Relaxed structures: NiSiP2

One point defect at a time was put into NiSiP2: Si vacancy; P vacancy; P-on-Ni antisite. The perfect cell has 32 atoms. Its lattice was held, and the atoms relaxed.

A neutral Si vacancy in NiSiP2 (P-4m2), 32-atom cell, relaxed in r2SCAN:
31
Lattice="0 6.9585 5.5154 -6.9585 0 5.5154 6.9585 0 5.5154" pbc="T T T"
P 1.607 1.738 2.677
P -1.745 0.141 3.887
P 1.644 0.069 4.161
P 1.644 3.407 4.161
P -5.303 0.005 4.264
Ni -3.378 0.038 5.435
Ni -0.17 0.107 5.433
Ni -3.378 3.439 5.435
Ni -0.17 3.369 5.433
P 3.366 1.738 6.742
P -0.06 5.223 6.71
P -3.543 1.738 6.837
P -0.064 1.738 6.905
Si 5.469 1.738 7.649
Si -1.74 5.195 8.224
Si -1.815 1.738 8.321
Si 1.712 1.738 8.309
Si 1.622 5.222 8.262
P 5.214 3.335 9.402
P -1.777 3.481 9.741
P 5.181 6.954 9.741
P 1.655 3.471 9.779
Ni -3.568 3.565 11.009
Ni 3.391 6.87 11.009
Ni -0.124 0.301 11.146
Ni -0.124 3.175 11.146
P -0.06 5.212 12.226
P 3.411 5.139 12.38
P -3.548 5.296 12.38
Si -1.74 5.24 13.739
Si 1.622 5.212 13.777

A neutral Si vacancy in NiSiP2 (P-4m2), 32-atom cell, relaxed in PBEsol:
31
Lattice="0 6.9112 5.5201 -6.9112 0 5.5201 6.9112 0 5.5201" pbc="T T T"
P 1.542 1.726 2.622
P -1.717 0.173 3.848
P 1.592 0.077 4.148
P 1.592 3.375 4.148
P -5.26 0.006 4.302
Ni -3.312 0.044 5.423
Ni -0.197 0.13 5.437
Ni -0.197 3.322 5.437
Ni -3.312 3.409 5.423
P 3.354 1.726 6.723
P -0.067 5.185 6.686
P -3.511 1.726 6.831
P -0.072 1.726 6.938
Si 5.514 1.726 7.551
Si -1.715 5.144 8.242
Si 1.722 1.726 8.331
Si 1.596 5.176 8.267
Si -1.818 1.726 8.372
P 5.194 3.28 9.368
P 1.651 3.447 9.822
P -1.755 3.463 9.811
P 5.156 6.901 9.811
Ni -3.588 3.558 11.012
Ni 3.323 6.806 11.012
Ni -0.107 0.34 11.219
Ni -0.107 3.112 11.219
P -0.067 5.179 12.206
P 3.393 5.086 12.389
P -3.518 5.278 12.389
Si -1.715 5.22 13.762
Si 1.596 5.188 13.787

A neutral Si vacancy in NiSiP2 (P-4m2), 32-atom cell, relaxed in r2SCAN+rVV10:
31
Lattice="0 6.937 5.5103 -6.937 0 5.5103 6.937 0 5.5103" pbc="T T T"
P 1.587 1.733 2.64
P -1.732 0.149 3.868
P 1.626 0.074 4.142
P 1.626 3.391 4.142
P -5.285 0.005 4.271
Ni -3.352 0.031 5.425
Ni -0.175 0.12 5.426
Ni -0.175 3.345 5.426
Ni -3.352 3.434 5.425
P 3.352 1.733 6.725
P -0.061 5.204 6.696
P -3.521 1.733 6.822
P -0.065 1.733 6.913
Si 5.468 1.733 7.607
Si -1.728 5.172 8.222
Si -1.814 1.733 8.33
Si 1.715 1.733 8.309
Si 1.611 5.201 8.254
P 5.205 3.316 9.379
P -1.769 3.471 9.755
P 1.652 3.46 9.782
P 5.168 6.931 9.755
Ni -3.577 3.563 10.994
Ni 3.36 6.84 10.994
Ni -0.119 0.328 11.164
Ni -0.119 3.138 11.164
P -0.061 5.198 12.206
P 3.403 5.121 12.374
P -3.534 5.282 12.374
Si -1.728 5.23 13.732
Si 1.611 5.202 13.764

A neutral P vacancy in NiSiP2 (P-4m2), 32-atom cell, relaxed in r2SCAN:
{"group": "Fmm2", "cell": {"a": 13.917, "b": 13.917, "c": 11.031}, "sites": [["Ni", "8d", 0.0947, 0, 0.845], ["Ni", "8d", 0.1132, 0, 0.3776], ["Ni", "16e", 0.1303, 0.235, 0.3779], ["P", "4a", 0, 0, 0.2372], ["P", "8b", 0.25, 0.25, 0.2451], ["P", "8c", 0, 0.2457, 0.2601], ["P", "8d", 0.248, 0, 0.2615], ["P", "16e", 0.1159, 0.1165, 0.5143], ["P", "16e", 0.124, 0.1247, 0.9785], ["Si", "8c", 0, 0.1054, 0.6698], ["Si", "8c", 0, 0.1296, 0.1118], ["Si", "16e", 0.2463, 0.1193, 0.1207]]}

A neutral P vacancy in NiSiP2 (P-4m2), 32-atom cell, relaxed in PBEsol:
{"group": "Fmm2", "cell": {"a": 13.822, "b": 13.822, "c": 11.04}, "sites": [["Ni", "8d", 0.0956, 0, 0.8409], ["Ni", "8d", 0.1116, 0, 0.3774], ["Ni", "16e", 0.1303, 0.232, 0.3786], ["P", "4a", 0, 0, 0.2348], ["P", "8b", 0.25, 0.25, 0.2459], ["P", "8c", 0, 0.2456, 0.2615], ["P", "8d", 0.2475, 0, 0.2635], ["P", "16e", 0.114, 0.1148, 0.5167], ["P", "16e", 0.1245, 0.1251, 0.9744], ["Si", "8c", 0, 0.1012, 0.6774], ["Si", "8c", 0, 0.131, 0.1091], ["Si", "16e", 0.2455, 0.1188, 0.1201]]}

A neutral P vacancy in NiSiP2 (P-4m2), 32-atom cell, relaxed in r2SCAN+rVV10:
{"group": "Fmm2", "cell": {"a": 13.874, "b": 13.874, "c": 11.021}, "sites": [["Ni", "8d", 0.0944, 0, 0.843], ["Ni", "8d", 0.1123, 0, 0.3777], ["Ni", "16e", 0.1305, 0.2339, 0.3782], ["P", "4a", 0, 0, 0.236], ["P", "8b", 0.25, 0.25, 0.245], ["P", "8c", 0, 0.2454, 0.2605], ["P", "8d", 0.2476, 0, 0.262], ["P", "16e", 0.1154, 0.116, 0.5154], ["P", "16e", 0.1243, 0.1249, 0.9773], ["Si", "8c", 0, 0.1044, 0.6726], ["Si", "8c", 0, 0.1301, 0.1108], ["Si", "16e", 0.246, 0.1192, 0.1205]]}

A neutral P-on-Ni antisite in NiSiP2 (P-4m2), 32-atom cell, relaxed in r2SCAN:
{"group": "I-42m", "cell": {"a": 9.841, "c": 11.031}, "sites": [["Ni", "2b", 0, 0, 0.5], ["Ni", "4c", 0, 0.5, 0], ["Ni", "8i", 0.2383, 0.2383, 0.4992], ["P", "2a", 0, 0, 0], ["P", "8i", 0.1191, 0.1191, 0.6274], ["P", "8i", 0.1368, 0.1368, 0.1125], ["P", "16j", 0.1226, 0.3701, 0.3792], ["Si", "16j", 0.0024, 0.2509, 0.7553]]}

A neutral P-on-Ni antisite in NiSiP2 (P-4m2), 32-atom cell, relaxed in PBEsol:
{"group": "I-42m", "cell": {"a": 9.774, "c": 11.04}, "sites": [["Ni", "2b", 0, 0, 0.5], ["Ni", "4c", 0, 0.5, 0], ["Ni", "8i", 0.2357, 0.2357, 0.4992], ["P", "2a", 0, 0, 0], ["P", "8i", 0.1179, 0.1179, 0.6285], ["P", "8i", 0.1387, 0.1387, 0.1109], ["P", "16j", 0.122, 0.3697, 0.3802], ["Si", "16j", 0.0017, 0.2511, 0.7565]]}

A neutral P-on-Ni antisite in NiSiP2 (P-4m2), 32-atom cell, relaxed in r2SCAN+rVV10:
{"group": "I-42m", "cell": {"a": 9.81, "c": 11.021}, "sites": [["Ni", "2b", 0, 0, 0.5], ["Ni", "4c", 0, 0.5, 0], ["Ni", "8i", 0.2377, 0.2377, 0.4992], ["P", "2a", 0, 0, 0], ["P", "8i", 0.1188, 0.1188, 0.6278], ["P", "8i", 0.1371, 0.1371, 0.1121], ["P", "16j", 0.1225, 0.3699, 0.3793], ["Si", "16j", 0.0022, 0.2509, 0.7556]]}
